Relaxed structures: Ca3Mg7Ag4

In Ca3Mg7Ag4, one Mg atom in 21 (site 2 of 4) was replaced by Al or In. All runs used one cell of 42 atoms, in which the atoms and the lattice relaxed.

Ca3Mg7Ag4 (C2/m), relaxed in HSE06:
{"group": "C2/m", "cell": {"a": 16.988, "b": 4.587, "c": 10.598, "beta": 124.23}, "sites": [["Ag", "4i", 0.1129, 0, 0.8242], ["Ag", "4i", 0.1631, 0.5, 0.2678], ["Ca", "2a", 0, 0, 0], ["Ca", "4i", 0.1925, 0.5, 0.7026], ["Mg", "2c", 0, 0, 0.5], ["Mg", "4i", 0.0096, 0.5, 0.2983], ["Mg", "4i", 0.1631, 0, 0.4274], ["Mg", "4i", 0.1816, 0.5, 0.0175]]}

Al substituting for Mg (site 2 of 4) in Ca3Mg7Ag4 (C2/m), 1 in 21, relaxed in r2SCAN:
42
Lattice="-5.9668 0 8.6025 8.3936 -6.7952 0.1282 8.3936 6.7952 0.1282" pbc="T T T"
Mg 2.929 -2.265 0.194
Ca 8.38 -2.265 0.174
Mg 2.948 2.265 0.217
Mg 11.342 0 0.345
Ag 5.4 -2.265 1.572
Ag 5.47 2.259 1.631
Ag 13.864 0.006 1.759
Ag 9.524 -4.443 2.519
Ag 9.524 -0.087 2.519
Ag 9.539 4.53 2.476
Ca 3.381 0.007 2.637
Mg 6.794 -4.466 2.698
Mg 6.794 -0.064 2.698
Mg 6.786 4.53 2.701
Ca 11.765 -2.265 2.788
Ca 11.775 2.258 2.765
Mg 0.191 0.013 3.696
Mg 8.585 2.252 3.824
Al 8.587 -2.265 3.863
Mg 5.421 -6.775 4.434
Mg 5.467 -2.265 4.421
Mg 5.421 2.245 4.434
Mg 2.237 -2.265 5.01
Mg 2.234 2.274 5.001
Mg 10.628 -0.008 5.129
Ca -0.956 2.317 6.046
Ca -0.949 -2.265 6.099
Mg 4.034 -4.521 6.176
Ca 7.437 -0.052 6.174
Mg 4.034 -0.009 6.176
Mg 4.038 4.53 6.177
Ag 1.273 -4.544 6.363
Ag 9.648 -2.265 6.441
Ag 1.273 0.014 6.363
Ag -3.015 0.01 7.121
Ag 5.379 2.255 7.249
Ag 5.343 -2.265 7.277
Mg -0.514 0.029 8.519
Mg 7.88 2.236 8.647
Ca 2.429 -6.789 8.729
Mg 7.89 -2.265 8.668
Ca 2.429 2.259 8.729

Al substituting for Mg (site 2 of 4) in Ca3Mg7Ag4 (C2/m), 1 in 21, relaxed in PBEsol:
42
Lattice="-5.9262 0 8.5445 8.3361 -6.7415 0.1271 8.3361 6.7415 0.1271" pbc="T T T"
Ca 8.339 -6.733 0.127
Ca 8.339 2.239 0.127
Mg 2.904 -2.247 0.196
Ca 8.322 -2.247 0.173
Mg 2.922 2.248 0.221
Mg 11.258 -0.001 0.349
Ag 5.358 -2.247 1.568
Ag 5.427 2.24 1.621
Ag 13.763 0.007 1.748
Ag 9.464 -4.403 2.497
Ag 9.464 -0.091 2.497
Ag 9.478 4.494 2.455
Ca 3.358 0.007 2.613
Mg 6.748 -4.431 2.672
Mg 6.748 -0.063 2.672
Ca 11.694 2.241 2.74
Mg 6.743 4.494 2.673
Ca 11.694 -2.247 2.763
Mg 0.195 0.017 3.675
Al 8.545 -2.247 3.85
Mg 8.532 2.23 3.802
Mg 5.384 -6.721 4.403
Mg 5.43 -2.247 4.394
Mg 5.384 2.227 4.403
Mg 2.214 -2.247 4.969
Mg 2.215 2.254 4.963
Mg 10.551 -0.007 5.09
Ca -0.952 2.296 6.011
Mg 4.003 -4.485 6.142
Ca -0.946 -2.247 6.06
Mg 4.003 -0.01 6.142
Ca 7.385 -0.049 6.138
Mg 4.006 4.494 6.142
Ag 1.259 -4.506 6.326
Ag 1.259 0.011 6.326
Ag 9.577 -2.247 6.405
Ag -2.992 0.01 7.069
Ag 5.316 -2.247 7.224
Ag 5.344 2.237 7.197
Mg -0.509 0.026 8.457
Mg 7.84 -2.247 8.602
Mg 7.827 2.221 8.584

Al substituting for Mg (site 2 of 4) in Ca3Mg7Ag4 (C2/m), 1 in 21, relaxed in HSE06:
42
Lattice="-6.011 0 8.6368 8.4771 -6.8549 0.1435 8.4771 6.8549 0.1435" pbc="T T T"
Ca 0.003 0.003 0
Ca 8.48 2.282 0.143
Mg 2.954 -2.285 0.203
Ca 8.462 -2.285 0.197
Mg 2.976 2.282 0.224
Mg 11.453 0.003 0.368
Ag 5.452 -2.285 1.589
Ag 5.516 2.281 1.649
Ag 13.993 0.004 1.792
Ag 9.624 4.57 2.514
Ag 9.609 -4.485 2.552
Ag 9.609 -0.085 2.552
Mg 6.852 -4.508 2.726
Mg 6.852 -0.062 2.726
Ca 3.413 0.007 2.662
Mg 6.841 4.57 2.731
Ca 11.873 -2.285 2.828
Ca 11.89 2.278 2.805
Mg 0.185 0.013 3.716
Al 8.648 -2.285 3.891
Mg 8.662 2.272 3.859
Mg 5.483 -6.834 4.466
Mg 5.536 -2.285 4.454
Mg 5.483 2.264 4.466
Mg 2.285 -2.285 5.046
Mg 2.279 2.294 5.031
Mg 10.757 -0.009 5.175
Ca -0.939 -2.285 6.124
Ca -0.948 2.344 6.066
Mg 4.1 -4.562 6.211
Ca 7.529 -0.059 6.209
Mg 4.1 -0.008 6.211
Mg 4.106 4.57 6.21
Ag 1.311 -4.585 6.395
Ag 1.311 0.015 6.395
Ag 9.771 -2.285 6.489
Ag -3.019 0.009 7.153
Ag 5.412 -2.285 7.328
Ag 5.458 2.275 7.297
Mg -0.5 0.033 8.561
Mg 7.984 -2.285 8.728
Mg 7.977 2.252 8.704

In substituting for Mg (site 2 of 4) in Ca3Mg7Ag4 (C2/m), 1 in 21, relaxed in r2SCAN:
42
Lattice="-5.992 0 8.6588 8.3964 -6.8049 0.1057 8.3964 6.8049 0.1057" pbc="T T T"
Ca 8.381 -2.268 0.125
Ca 8.403 2.278 0.109
Ca 8.403 6.795 0.109
Mg 2.942 -2.268 0.18
Mg 2.957 2.256 0.188
Mg 11.353 0.013 0.294
Ag 5.425 -2.268 1.574
Ag 5.452 2.268 1.624
Ag 13.848 0 1.729
Ag 9.549 -4.556 2.441
Ag 9.549 0.019 2.441
Ag 9.537 4.537 2.453
Ca 3.38 -0.004 2.636
Mg 6.786 -4.519 2.682
Ca 11.737 -2.268 2.748
Mg 6.786 -0.018 2.682
Ca 11.776 2.273 2.741
Mg 6.769 4.537 2.706
Mg 0.187 -0.007 3.735
Mg 8.584 2.275 3.841
In 8.515 -2.268 3.86
Mg 5.404 -6.791 4.435
Mg 5.416 -2.268 4.426
Mg 5.404 2.254 4.435
Mg 2.222 -2.268 5.036
Mg 2.218 2.28 5.021
Mg 10.614 -0.012 5.127
Ca -0.958 -2.268 6.14
Ca -0.975 2.313 6.1
Mg 4.016 -4.536 6.187
Mg 4.016 0 6.187
Ca 7.421 -0.045 6.205
Mg 4.045 4.537 6.178
Ag 1.255 -4.555 6.4
Ag 1.255 0.018 6.4
Ag 1.288 4.537 6.471
Ag -3.024 0.003 7.149
Ag 5.315 -2.268 7.29
Ag 5.373 2.265 7.255
Mg -0.531 0.025 8.567
Mg 7.846 -2.268 8.707
Mg 7.865 2.243 8.673

In substituting for Mg (site 2 of 4) in Ca3Mg7Ag4 (C2/m), 1 in 21, relaxed in PBEsol:
42
Lattice="-5.9519 0 8.5993 8.341 -6.7489 0.1055 8.341 6.7489 0.1055" pbc="T T T"
Ca 0.008 -0.009 0.004
Ca 8.328 -2.25 0.129
Ca 8.349 2.258 0.109
Mg 2.918 -2.25 0.183
Mg 2.932 2.237 0.193
Mg 11.273 0.012 0.299
Ag 5.384 -2.25 1.57
Ag 5.411 2.248 1.614
Ag 13.752 0.002 1.72
Ag 9.49 -4.513 2.423
Ag 9.49 0.014 2.423
Ag 9.478 4.499 2.433
Ca 3.359 -0.005 2.612
Mg 6.744 -4.479 2.656
Ca 11.666 -2.25 2.724
Mg 6.744 -0.02 2.656
Ca 11.7 2.255 2.718
Mg 6.73 4.499 2.677
Mg 0.191 -0.004 3.713
In 8.471 -2.25 3.847
Mg 8.532 2.254 3.818
Mg 5.368 -6.733 4.404
Mg 5.381 -2.25 4.399
Mg 5.369 2.234 4.404
Mg 2.2 -2.25 4.995
Mg 2.196 2.262 4.98
Mg 10.537 -0.013 5.086
Ca -0.954 -2.25 6.1
Ca -0.97 2.293 6.063
Mg 4.014 4.499 6.143
Mg 3.986 -4.499 6.154
Mg 3.986 0 6.154
Ca 7.371 -0.043 6.169
Ag 1.243 -4.516 6.362
Ag 1.243 0.017 6.362
Ag 1.277 4.499 6.43
Ag -2.999 0.004 7.096
Ag 5.289 -2.25 7.238
Ag 5.342 2.246 7.202
Mg -0.525 0.022 8.503
Mg 7.8 -2.25 8.64
Mg 7.816 2.227 8.609

In substituting for Mg (site 2 of 4) in Ca3Mg7Ag4 (C2/m), 1 in 21, relaxed in HSE06:
42
Lattice="-6.0413 0 8.6985 8.4832 -6.8637 0.1185 8.4832 6.8637 0.1185" pbc="T T T"
Ca 8.468 -2.288 0.144
Ca 8.491 2.299 0.122
Ca 8.491 6.852 0.122
Mg 2.969 -2.288 0.186
Mg 2.987 2.271 0.194
Mg 11.47 0.017 0.313
Ag 5.479 -2.288 1.593
Ag 5.5 2.288 1.641
Ag 13.983 0 1.759
Ag 9.638 -4.596 2.469
Ag 9.638 0.02 2.469
Ag 9.624 4.576 2.485
Mg 6.846 -4.56 2.71
Ca 3.414 -0.006 2.661
Mg 6.846 -0.016 2.71
Mg 6.827 4.576 2.735
Ca 11.854 -2.288 2.783
Ca 11.897 2.294 2.78
Mg 0.18 -0.007 3.756
In 8.594 -2.288 3.887
Mg 8.664 2.295 3.874
Mg 5.466 -6.848 4.467
Mg 5.482 -2.288 4.462
Mg 5.466 2.272 4.467
Mg 2.266 -2.288 5.072
Mg 2.259 2.301 5.051
Mg 10.742 -0.013 5.17
Ca -0.971 2.336 6.126
Mg 4.081 -4.575 6.225
Ca -0.953 -2.288 6.167
Mg 4.081 -0.001 6.225
Ca 7.512 -0.048 6.244
Mg 4.109 4.576 6.212
Ag 1.291 -4.595 6.435
Ag 1.291 0.02 6.435
Ag 1.322 4.576 6.502
Ag -3.033 0.002 7.184
Ag 5.387 -2.288 7.344
Ag 5.45 2.286 7.302
Mg -0.521 0.026 8.613
Mg 7.962 2.262 8.732
Mg 7.944 -2.288 8.768
